Computed properties of InGa2Sb3 (Cm)

This crystal was built from InGa2N3 (Cm; itself made from GaN by substitution) by replacing N by Sb.

How was it computed?
Structure relaxed by PBE in the program VASP. Relaxed separately: the machine-learned potential PET-MAD-S 1.6+D3(BJ).

Computing times, on virtual CPUs of a shared server
Method | k-points | One run
PBE (VASP) | 6×6×3 | 3.1 min on 6 CPUs
r2SCAN+rVV10 (VASP) | 6×6×3 | 7.1 min on 16 CPUs
PET-MAD-S 1.6+D3(BJ) | n/a | under 1 s on 1 CPU
One run is the wall time to compute the 12-atom cell from scratch, at fixed geometry with those k-points, plus any analysis of its bands, orbitals and charges, which differs between methods.

What does the calculation predict?
Property | PBE | PET-MAD-S 1.6+D3(BJ)
Formation energy (eV/atom) | −0.121 | −0.183
Volume per atom (Å³) | 32.15 | 30.40
Bulk modulus (GPa) | n/a | 47

It has no band gap in PBE.

What is known of its stability?
At 0 K, PET-MAD-S 1.6+D3(BJ) finds no imaginary vibration in a supercell of 24 atoms.

Where are the atoms?
The crystal is monoclinic (Cm). Its primitive cell in extended XYZ format, in Å:
12
Lattice="0 -4.4849 0 -8.3512 2.2424 0.0455 2.883 0 -10.3158" pbc="T T T"
Sb -3.308 -2.242 -8.499
Sb -3.643 0 -1.009
Sb 0.168 -2.242 -1.671
Sb -5.574 -2.242 -4.352
Sb -1.527 0 -4.929
Sb 0.967 -2.242 -7.808
Ga -0.924 -2.242 -9.766
Ga -5.729 0 -2.812
Ga -1.22 0 -2.285
Ga 0.808 0 -6.265
In -4.883 0 -9.145
In -3.047 -2.242 -5.683

In has 4 Sb at 2.81 to 2.86 Å; Ga has 4 Sb at 2.66 to 2.76 Å.